Relaxed structures: ZrO2

Films of ZrO2 with (100) faces were cut to different thicknesses. Each has the bulk's composition, and bare surfaces. The in-plane lattice was held at the bulk's, and all atoms relaxed.

The (100) surface of ZrO2 (P42/nmc), 5.3 Å film, relaxed in LDA (VASP):
9
Lattice="3.5629 0 0 0 5.1136 0 0 0 16.5628" pbc="T T F"
O 1.781 4.026 6.447
O 1.781 1.356 6.549
Zr 0 0.006 6.664
O 0 1.241 8.281
Zr 1.781 2.511 8.281
O 0 3.797 8.281
Zr 0 0.006 9.898
O 1.781 1.356 10.014
O 1.781 4.026 10.116

The (100) surface of ZrO2 (P42/nmc), 7.1 Å film, relaxed in LDA (VASP):
12
Lattice="3.5629 0 0 0 5.1136 0 0 0 18.3442" pbc="T T F"
O 1.781 0.762 6.41
O 1.781 3.478 6.35
Zr 0 4.618 6.745
Zr 1.781 2.111 7.88
O 0 3.231 8.168
O 0 0.767 8.312
O 1.781 1.789 10.033
O 1.781 4.44 10.176
Zr 0 0.446 10.465
Zr 1.781 3.052 11.599
O 0 1.795 11.935
O 0 4.192 11.994

The (100) surface of ZrO2 (P42/nmc), 8.9 Å film, relaxed in LDA (VASP):
15
Lattice="3.5629 0 0 0 5.1136 0 0 0 20.1257" pbc="T T F"
O 1.781 3.912 6.446
O 1.781 1.237 6.492
Zr 0 5.047 6.715
Zr 1.781 2.522 8.093
O 0 1.19 8.276
O 0 3.721 8.271
Zr 0 0.109 10.063
O 1.781 1.701 10.063
O 1.781 4.266 10.063
O 0 1.19 11.849
O 0 3.721 11.854
Zr 1.781 2.522 12.033
Zr 0 5.047 13.411
O 1.781 1.237 13.634
O 1.781 3.912 13.68

The (100) surface of ZrO2 (P42/nmc), 10.7 Å film, relaxed in LDA (VASP):
18
Lattice="3.5629 0 0 0 5.1136 0 0 0 21.9071" pbc="T T F"
O 1.781 3.144 6.286
O 1.781 0.434 6.352
Zr 0 4.282 6.663
Zr 1.781 1.781 7.837
O 0 2.911 8.109
O 0 0.437 8.225
O 1.781 1.384 9.974
O 1.781 4.026 10.082
Zr 0 5.068 10.31
Zr 1.781 2.603 11.597
O 0 3.644 11.825
O 0 1.173 11.934
O 1.781 2.12 13.682
O 1.781 4.76 13.798
Zr 0 0.775 14.07
Zr 1.781 3.388 15.244
O 0 2.122 15.555
O 0 4.527 15.621
